Relaxed structures: In2GaAs3

In In2GaAs3, a fraction x of the In atoms was replaced by Al. Every composition used one cell of 24 atoms with 8 of these sites, and the atoms and the lattice relaxed.

In2GaAs3 (P1), relaxed in PBE:
24
Lattice="2.0869 -2.1268 7.6597 0.001 -8.507 -0.0002 10.1799 4.2523 0.0802" pbc="T T T"
In 9.327 -2.13 0.914
In 9.326 2.123 0.914
As 4.796 -4.251 1.513
As 4.795 0.002 1.513
In 3.231 -6.378 1.704
In 3.23 -2.124 1.704
As 9.09 -4.257 2.513
As 9.09 -0.003 2.514
In 6.589 -4.257 3.467
In 6.589 -0.003 3.467
As 2.016 -6.379 4.115
As 2.016 -2.125 4.115
Ga 10.802 -4.253 4.372
Ga 10.801 0 4.372
As 6.119 -6.383 4.968
As 6.119 -2.13 4.968
Ga 3.807 -6.383 5.912
Ga 3.806 -2.129 5.912
As 9.625 -4.252 6.57
As 9.624 0.002 6.57
In 8.046 -6.379 6.799
In 8.046 -2.125 6.799
As 3.606 -8.509 7.287
As 3.606 -4.256 7.287

Al3InGa2As6 (P1), relaxed in PBE:
24
Lattice="2.0125 -2.05 7.3402 0.002 -8.1975 0.0001 9.7811 4.0963 0.0861" pbc="T T T"
Al 8.928 -2.05 0.883
Al 8.973 2.042 0.887
As 4.493 -4.11 1.339
Al 3.096 -6.142 1.637
Al 3.139 -2.05 1.632
As 4.504 0.017 1.584
As 8.766 -4.102 2.263
As 8.595 -0.005 2.296
In 6.312 -4.121 3.257
Al 6.295 0.011 3.303
As 2.002 -2.073 3.841
As 2.005 -6.124 3.882
Ga 10.329 0.006 4.14
Ga 10.402 -4.11 4.15
As 5.926 -1.965 4.706
As 6.037 -6.244 4.785
Ga 3.729 -6.158 5.72
Ga 3.665 -2.043 5.713
As 9.266 -4.195 6.374
As 9.295 0.097 6.4
Al 7.774 -6.164 6.554
In 7.761 -2.035 6.594
As 3.417 -8.195 7.137
As 3.467 -4.104 7.126

Al2GaAs3 (P1), relaxed in PBE:
24
Lattice="1.985 -2.0236 7.2507 0.0007 -8.095 -0.0004 9.6548 4.0466 0.0838" pbc="T T T"
Al 8.792 -2.026 0.867
Al 8.792 2.022 0.867
As 4.533 -4.046 1.438
As 4.533 0.001 1.438
Al 3.116 -6.07 1.617
Al 3.116 -2.023 1.618
As 8.503 -4.05 2.266
As 8.503 -0.002 2.267
Al 6.232 -4.049 3.257
Al 6.231 -0.001 3.257
As 1.977 -6.07 3.816
As 1.977 -2.022 3.816
Ga 10.204 -4.047 4.095
Ga 10.204 0 4.095
As 5.961 -6.073 4.659
As 5.961 -2.025 4.66
Ga 3.676 -6.073 5.641
Ga 3.676 -2.025 5.642
As 9.071 -4.046 6.306
As 9.07 0.001 6.307
Al 7.653 -6.07 6.484
Al 7.653 -2.023 6.484
As 3.396 -8.096 7.057
As 3.396 -4.049 7.057
